Relaxed structures: MgInAlO4

In MgInAlO4, one Mg atom in 4 was replaced by Na, Au or Bi. All runs used one cell of 28 atoms, in which the atoms and the lattice relaxed.

Na substituting for Mg in MgInAlO4 (R3m), 1 in 4, relaxed in PBEsol (VASP):
{"group": "R3m", "cell": {"a": 6.591, "c": 25.568}, "sites": [["Al", "3a", 0, 0, 0.7875], ["Al", "9b", 0.1671, 0.3341, 0.1211], ["In", "3a", 0, 0, 0.0029], ["In", "9b", 0.1672, 0.3344, 0.3387], ["Mg", "9b", 0.0005, 0.5002, 0.2161], ["Na", "3a", 0, 0, 0.2193], ["O", "3a", 0, 0, 0.1226], ["O", "3a", 0, 0, 0.3025], ["O", "3a", 0, 0, 0.7134], ["O", "3a", 0, 0, 0.8611], ["O", "9b", 0.0008, 0.5004, 0.2947], ["O", "9b", 0.0075, 0.5038, 0.7151], ["O", "9b", 0.1694, 0.3388, 0.4529], ["O", "9b", 0.1781, 0.3561, 0.1917]]}

Au substituting for Mg in MgInAlO4 (R3m), 1 in 4, spin-polarized, relaxed in PBEsol (VASP):
{"group": "R3m", "cell": {"a": 6.628, "c": 25.4}, "sites": [["Al", "3a", 0, 0, 0.2128], ["Al", "9b", 0.0078, 0.5039, 0.2126], ["Au", "3a", 0, 0, 0.7832], ["In", "3a", 0, 0, 0.9974], ["In", "9b", 0.0034, 0.5017, 0.9943], ["Mg", "9b", 0.004, 0.502, 0.7831], ["O", "3a", 0, 0, 0.139], ["O", "3a", 0, 0, 0.2867], ["O", "3a", 0, 0, 0.7005], ["O", "3a", 0, 0, 0.8734], ["O", "9b", 0.005, 0.5025, 0.8809], ["O", "9b", 0.0376, 0.5188, 0.1411], ["O", "9b", 0.167, 0.334, 0.038], ["O", "9b", 0.1697, 0.3395, 0.619]]}

Bi substituting for Mg in MgInAlO4 (R3m), 1 in 4, relaxed in PBEsol (VASP):
{"group": "R3m", "cell": {"a": 6.649, "c": 26.065}, "sites": [["Al", "3a", 0, 0, 0.2126], ["Al", "9b", 0.0045, 0.5022, 0.2153], ["Bi", "3a", 0, 0, 0.7796], ["In", "3a", 0, 0, 0.9993], ["In", "9b", 0.0068, 0.5034, 0.9928], ["Mg", "9b", 0.0026, 0.5013, 0.7835], ["O", "3a", 0, 0, 0.1397], ["O", "3a", 0, 0, 0.2844], ["O", "3a", 0, 0, 0.6931], ["O", "3a", 0, 0, 0.8745], ["O", "9b", 0.0026, 0.5013, 0.8794], ["O", "9b", 0.0277, 0.5139, 0.1427], ["O", "9b", 0.1684, 0.3369, 0.0398], ["O", "9b", 0.1719, 0.3437, 0.6187]]}
